Tetragonal Pt4Pd4Zn from first principles

The starting structure is a calculated one from the Alexandria database (agm006048256).

How was it computed?
r2SCAN: meta-GGA DFT (VASP), gave the structure
PBEsol: plane-wave DFT (VASP), relaxed for itself
PET-OMat-S: machine-learned potential, relaxed for itself

Computing times, on virtual CPUs of a shared Intel Xeon server
Method | k-points | One run
r2SCAN (VASP) | 9×9×9 | 4.2 min on 8 CPUs
PBEsol (VASP) | 9×9×9 | 2 min on 2 CPUs
PET-OMat-S | n/a | under 1 s on 1 CPU
One run is the wall time to compute the 9-atom cell from scratch, at fixed geometry with those k-points, plus any analysis of its bands, orbitals and charges, which differs between methods.

The density of states is a broadened average over interpolated bands, and can be 20% or more from the value at the Fermi level itself.

Where are the atoms?
The crystal is tetragonal (I4/mmm). Its primitive cell in fractional coordinates:
a, b, c = 6.168, 6.168, 6.168 Å; α, β, γ = 95.84°, 95.84°, 142.79°
Zn 0 0 0
Pd 0 0.3295 0.3295
Pd 0 0.6705 0.6705
Pd 0.3295 0 0.3295
Pd 0.6705 0 0.6705
Pt 0.336 0.336 0.6719
Pt 0.664 0.664 0.3281
Pt 0.336 0.664 0
Pt 0.664 0.336 0

What is known of its stability?
At 0 K, PBEsol finds no imaginary vibration at the zone centre.

What does the calculation predict?
Property | Method and value
Formation energy (eV/atom) | r2SCAN gives −0.177, PBEsol gives −0.158, PET-OMat-S gives −0.166
Volume per atom (Å³) | r2SCAN gives 14.94, PBEsol gives 14.59, PET-OMat-S gives 15.27
Bulk modulus (GPa) | PBEsol gives 232, PET-OMat-S gives 191
Density of states at E_F (states/eV per atom) | r2SCAN gives 1.09, PBEsol gives 1.16
Shear modulus (GPa) | PBEsol gives 71, PET-OMat-S gives 49
Debye temperature from elasticity (K) | PBEsol gives 288, PET-OMat-S gives 243
Highest phonon at Γ (cm⁻¹) | PBEsol gives 197, PET-OMat-S gives 180

It has no band gap in r2SCAN, and the states at the Fermi level are mainly Pt d and Pd d.